FeCo2NiB2 (Cm)

FeCo2NiB2 was derived from Fe3NiB2 (Fmm2; itself made from Fe2B by substitution) by replacing 66.7% of the Fe by Co in an ordered pattern.

How was it computed?
VASP relaxed the cell in PBEsol, with PBE PAW potentials (B, Fe, Co, Ni), a 520 eV cutoff, Gaussian smearing of 0.1 eV. A copy was also relaxed with the machine-learned potential PET-OMat-S.

Computing times, on virtual CPUs of a shared server
Method | k-points | One run
PBEsol (VASP) | 11×11×11 | 3.2 min on 8 CPUs
PET-OMat-S | n/a | under 1 s on 1 CPU
One run is the wall time to compute the 6-atom cell from scratch, at fixed geometry with those k-points, plus any analysis of its bands, orbitals and charges, which differs between methods.

The density of states is a broadened average over interpolated bands, and can be 20% or more from the value at the Fermi level itself. Bulk FeCo2NiB2 was computed with parallel spins. At its relaxed geometry under PBEsol, one antiparallel start ends about 25 meV per magnetic atom higher, and no other order was tried.

Where are the atoms?
The crystal is monoclinic, Cm (No. 8), with a = 6.929 Å, b = 4.172 Å, c = 4.938 Å, β = 134.5°. Its sites are B 4b (0.498, 0.250, 0.499); Co 2a (0.166, 0, 0.995), 2a (0.668, 0, 0.337); Fe 2a (0.835, 0, 0.000); Ni 2a (0.335, 0, 0.671).

What does the calculation predict?
Property | PBEsol | PET-OMat-S
Formation energy (eV/atom) | −0.303 | −0.256
Spin moment per atom (μB) | 0.60 | n/a
Volume per atom (Å³) | 8.48 | 8.77
Bulk modulus (GPa) | n/a | 255
Density of states within 0.4 eV of E_F (states/eV per atom) | 1.03 | n/a

It has no band gap in PBEsol, and the states at the Fermi level are mainly Co d and Fe d.

What is known of its stability?
At 0 K, PET-OMat-S finds no imaginary vibration in a supercell of 48 atoms. Its PBEsol energy of mixing from Fe3NiB2 and Co3NiB2 in the Fmm2 structure is +7 meV/atom.